Relaxed structures: Cd2PCl

The outermost plane of P on both faces of a (11-20) film of Cd2PCl was replaced by As, Sb or Bi. The film has 16 atoms in its cell. They relaxed, at the in-plane lattice that an earlier step gave it.

A (11-20) film of Cd2PCl, about 9 Å thick (on the ordered crystal's own axes), relaxed in PBEsol (GPAW):
16
Lattice="6.8302 0 0 0 7.4296 0 0 0 19.4181" pbc="T T F"
P 0.716 3.682 6.026
Cd 2.97 3.996 6.82
Cl 4.444 6.045 7.116
Cd 0.42 5.764 7.279
Cd 0.422 2.592 8.281
Cl 4.305 2.477 8.571
Cd 3.101 0.061 8.728
P 0.673 0.149 8.896
P 0.673 3.863 10.522
Cd 3.101 3.776 10.69
Cl 4.305 6.192 10.847
Cd 0.422 6.307 11.137
Cd 0.42 2.049 12.139
Cl 4.444 2.33 12.302
Cd 2.97 0.281 12.598
P 0.716 7.397 13.392

A (11-20) film of Cd2PCl, about 9 Å thick (on the ordered crystal's own axes), relaxed in PBE (CP2K):
16
Lattice="6.8302 0 0 0 7.4296 0 0 0 19.4181" pbc="T T F"
P 0.691 3.62 5.9
Cd 3.011 3.991 6.571
Cl 4.41 6.163 6.812
Cd 0.389 5.744 7.167
Cd 0.44 2.548 8.217
Cl 4.304 2.542 8.535
Cd 3.13 0.075 8.65
P 0.676 0.082 8.884
P 0.676 3.797 10.534
Cd 3.13 3.789 10.768
Cl 4.304 6.257 10.883
Cd 0.44 6.263 11.201
Cd 0.389 2.029 12.251
Cl 4.41 2.449 12.606
Cd 3.011 0.276 12.848
P 0.691 7.335 13.519

A (11-20) film of Cd2PCl, about 9 Å thick (on the ordered crystal's own axes), with As for the outermost P, relaxed in PBEsol (GPAW):
16
Lattice="6.8302 0 0 0 7.4296 0 0 0 20.407" pbc="T T F"
As 0.689 3.647 6.399
Cd 2.994 3.99 7.297
Cl 4.444 6.064 7.607
Cd 0.417 5.775 7.757
Cd 0.42 2.593 8.779
Cl 4.308 2.481 9.075
Cd 3.103 0.068 9.227
P 0.677 0.146 9.397
P 0.677 3.861 11.01
Cd 3.103 3.783 11.18
Cl 4.308 6.196 11.332
Cd 0.42 6.308 11.628
Cd 0.417 2.06 12.65
Cl 4.444 2.35 12.799
Cd 2.994 0.275 13.11
As 0.689 7.362 14.008

A (11-20) film of Cd2PCl, about 9 Å thick (on the ordered crystal's own axes), with As for the outermost P, relaxed in PBE (CP2K):
16
Lattice="6.8302 0 0 0 7.4296 0 0 0 20.407" pbc="T T F"
As 0.663 3.578 6.269
Cd 3.045 3.986 7.044
Cl 4.408 6.192 7.3
Cd 0.387 5.757 7.638
Cd 0.437 2.549 8.719
Cl 4.305 2.547 9.041
Cd 3.13 0.08 9.15
P 0.677 0.077 9.381
P 0.677 3.791 11.026
Cd 3.13 3.795 11.257
Cl 4.305 6.262 11.366
Cd 0.437 6.264 11.688
Cd 0.387 2.042 12.769
Cl 4.408 2.477 13.107
Cd 3.045 0.271 13.363
As 0.663 7.293 14.138

A (11-20) film of Cd2PCl, about 9 Å thick (on the ordered crystal's own axes), with Sb for the outermost P, relaxed in PBEsol (GPAW):
16
Lattice="6.8302 0 0 0 7.4296 0 0 0 20.407" pbc="T T F"
Sb 0.647 3.593 6.184
Cd 3.056 3.98 7.248
Cl 4.44 6.104 7.605
Cd 0.412 5.805 7.732
Cd 0.411 2.581 8.771
Cl 4.309 2.485 9.087
Cd 3.1 0.078 9.24
P 0.677 0.14 9.419
P 0.677 3.854 10.988
Cd 3.1 3.793 11.167
Cl 4.309 6.2 11.32
Cd 0.411 6.296 11.636
Cd 0.412 2.09 12.675
Cl 4.44 2.389 12.802
Cd 3.056 0.265 13.159
Sb 0.647 7.308 14.223

A (11-20) film of Cd2PCl, about 9 Å thick (on the ordered crystal's own axes), with Sb for the outermost P, relaxed in PBE (CP2K):
16
Lattice="6.8302 0 0 0 7.4296 0 0 0 20.407" pbc="T T F"
Sb 0.627 3.505 6.045
Cd 3.128 3.985 6.986
Cl 4.401 6.252 7.287
Cd 0.378 5.781 7.603
Cd 0.423 2.53 8.719
Cl 4.299 2.559 9.057
Cd 3.123 0.093 9.159
P 0.673 0.059 9.395
P 0.673 3.774 11.012
Cd 3.123 3.808 11.248
Cl 4.299 6.274 11.35
Cd 0.423 6.245 11.688
Cd 0.378 2.066 12.804
Cl 4.401 2.538 13.119
Cd 3.128 0.27 13.421
Sb 0.627 7.22 14.362

A (11-20) film of Cd2PCl, about 9 Å thick (on the ordered crystal's own axes), with Bi for the outermost P, relaxed in PBEsol (GPAW):
16
Lattice="6.8302 0 0 0 7.4296 0 0 0 20.407" pbc="T T F"
Bi 0.628 3.563 6.083
Cd 3.072 3.98 7.24
Cl 4.439 6.127 7.594
Cd 0.408 5.803 7.728
Cd 0.412 2.579 8.768
Cl 4.312 2.49 9.1
Cd 3.101 0.088 9.24
P 0.679 0.136 9.425
P 0.679 3.851 10.982
Cd 3.101 3.803 11.167
Cl 4.312 6.204 11.307
Cd 0.412 6.294 11.639
Cd 0.408 2.088 12.679
Cl 4.439 2.412 12.813
Cd 3.072 0.265 13.167
Bi 0.628 7.278 14.324

A (11-20) film of Cd2PCl, about 9 Å thick (on the ordered crystal's own axes), with Bi for the outermost P, relaxed in PBE (CP2K):
16
Lattice="6.8302 0 0 0 7.4296 0 0 0 20.407" pbc="T T F"
Bi 0.612 3.472 5.942
Cd 3.15 3.99 6.977
Cl 4.4 6.284 7.278
Cd 0.375 5.78 7.596
Cd 0.421 2.521 8.714
Cl 4.299 2.566 9.07
Cd 3.122 0.102 9.159
P 0.673 0.05 9.402
P 0.673 3.765 11.005
Cd 3.122 3.817 11.248
Cl 4.299 6.281 11.337
Cd 0.421 6.236 11.693
Cd 0.375 2.065 12.811
Cl 4.4 2.569 13.129
Cd 3.15 0.275 13.43
Bi 0.612 7.187 14.465
